Computed properties of RuAl7 (Pmmm)

RuAl7 was modelled from AgAl7 (Pmmm) by replacing Ag by Ru.

Structure relaxed by r2SCAN in our DFT code. Relaxed separately: PBEsol (our DFT code), the machine-learned potential PET-OMAD-S and GAM (VASP).

Computing times, on virtual CPUs of a shared Intel Xeon server
Method | k-points | One run
r2SCAN (our DFT code) | 13×9×3 | 2.7 min on 1 CPU
PBEsol (our DFT code) | 13×9×3 | 49 s on 1 CPU
GAM (VASP) | 13×9×3 | not given
r2SCAN+SOC (our DFT code) | 13×9×3 | 3.3 min on 1 CPU
HSE12s (our DFT code) | 11×7×3 | 2.2 min on 2 CPUs
HSE06 (our DFT code) | 11×7×3 | 1.9 min on 2 CPUs
PET-OMAD-S | n/a | under 1 s on 1 CPU
One run is the wall time to compute the 8-atom cell from scratch, at fixed geometry with those k-points, plus any analysis of its bands, orbitals and charges, which differs between methods.

GAM is a nonseparable gradient functional of the Minnesota family, made for molecules, including those with transition metals. The density of states is a broadened average over interpolated bands, and can be 20% or more from the value at the Fermi level itself.

data_RuAl7
_symmetry_space_group_name_H-M 'Pmmm'
_symmetry_Int_Tables_number 47
_cell_length_a 2.93
_cell_length_b 3.757
_cell_length_c 11.009
_cell_angle_alpha 90
_cell_angle_beta 90
_cell_angle_gamma 90
loop_
_atom_site_label
_atom_site_fract_x
_atom_site_fract_y
_atom_site_fract_z
Al1 0 0 0.5
Al2 0 0 0.24
Al3 0.5 0.5 0.1137
Al4 0.5 0.5 0.3688
Ru1 0 0 0

Formation energy (eV/atom): r2SCAN gives −0.200, PBEsol gives −0.176, PET-OMAD-S gives −0.167, GAM gives −0.183
Volume per atom (Å³): r2SCAN gives 15.15, PBEsol gives 15.24, PET-OMAD-S gives 15.23, GAM gives 14.82
Bulk modulus (GPa): PBEsol gives 110, PET-OMAD-S gives 103
Density of states at E_F (states/eV per atom): r2SCAN gives 0.38, PBEsol gives 0.41, GAM gives 0.42
Shear modulus (GPa): PBEsol gives 49, PET-OMAD-S gives 45
Debye temperature from elasticity (K): PBEsol gives 471, PET-OMAD-S gives 454
Highest phonon at Γ (cm⁻¹): PBEsol gives 422, PET-OMAD-S gives 422

It has no band gap in r2SCAN, and the states at the Fermi level are mainly Al p and Ru d. It has none in HSE12s or HSE06 either.

At 0 K, PBEsol in the program GPAW finds no imaginary vibration at the zone centre, though PET-OMAD-S finds it unstable, with imaginary vibration in a supercell of 64 atoms (down to 95i cm⁻¹).